Relaxed structures: PbGeO4

One point defect at a time was put into PbGeO4: Ge vacancy; Pb vacancy; Ge-on-Pb antisite. The perfect cell has 24 atoms. Its lattice was held, and the atoms relaxed.

A neutral Ge vacancy in PbGeO4 (Pmn21), 24-atom cell, spin-polarized, relaxed in LDA (VASP):
23
Lattice="-3.1229 0 -4.5819 3.1229 0 -4.5819 0 -9.5663 0" pbc="T T T"
Pb 0 -3.448 -9.1
O 0 -5.245 -7.834
O 0 -0.262 -7.736
Pb -1.585 -6.226 -6.829
Pb 1.585 -6.226 -6.829
O 0 -1.898 -6.06
O -1.362 -9.197 -5.744
O 1.362 -9.197 -5.744
O 0 -6.958 -5.632
O -1.584 -4.349 -5.613
O 1.584 -4.349 -5.613
Ge 0 -8.575 -4.641
Pb 0 -3.457 -4.567
O -1.432 -7.828 -3.714
O 1.432 -7.828 -3.714
O -1.555 -2.422 -3.512
O 1.555 -2.422 -3.512
O 0 -5.147 -3.266
O 0 -0.311 -3.267
Ge -1.533 -1.041 -2.277
Ge 1.533 -1.041 -2.277
O 0 -1.761 -1.379
O 0 -7.075 -1.105

A neutral Pb vacancy in PbGeO4 (Pmn21), 24-atom cell, spin-polarized, relaxed in LDA (VASP):
23
Lattice="-3.1229 0 -4.5819 3.1229 0 -4.5819 0 -9.5663 0" pbc="T T T"
O 0 -5.214 -8.009
O 0 -0.33 -7.839
Ge -1.563 -1.063 -6.844
Ge 1.563 -1.063 -6.844
O 0 -1.713 -5.894
O 0 -7.148 -5.829
O -1.607 -4.168 -5.787
O 1.607 -4.168 -5.787
O -1.603 -9.291 -5.555
O 1.603 -9.291 -5.555
Ge 0 -8.52 -4.583
Pb 0 -3.379 -4.526
O -1.566 -7.773 -3.733
O 1.566 -7.773 -3.733
O 0 -5.313 -3.537
O 0 -0.33 -3.32
O -1.53 -2.691 -3.135
O 1.53 -2.691 -3.135
Pb -1.571 -6.081 -2.306
Pb 1.571 -6.081 -2.306
O 0 -1.753 -1.35
O 0 -7.038 -1.213
Ge 0 -8.519 0

A neutral Ge-on-Pb antisite in PbGeO4 (Pmn21), 24-atom cell, relaxed in LDA (VASP):
24
Lattice="-3.1229 0 -4.5819 3.1229 0 -4.5819 0 -9.5663 0" pbc="T T T"
O 0 -0.24 -7.788
O 0 -4.892 -7.678
Pb -1.558 -6.077 -6.848
Pb 1.558 -6.077 -6.848
O 0 -1.865 -6.05
O 0 -7.113 -5.829
O -1.575 -9.37 -5.525
O 1.575 -9.37 -5.525
O -1.764 -4.318 -5.412
O 1.764 -4.318 -5.412
Ge 0 -8.55 -4.583
Pb 0 -3.418 -4.578
O -1.55 -7.739 -3.761
O 1.55 -7.739 -3.761
O -1.711 -2.485 -3.625
O 1.711 -2.485 -3.625
O 0 -5.201 -3.359
O 0 -0.347 -3.242
Ge -1.575 -1.104 -2.313
Ge 1.575 -1.104 -2.313
O 0 -2.008 -1.47
O 0 -7.097 -1.221
Ge 0 -8.545 -0.008
Ge 0 -3.336 -0.026
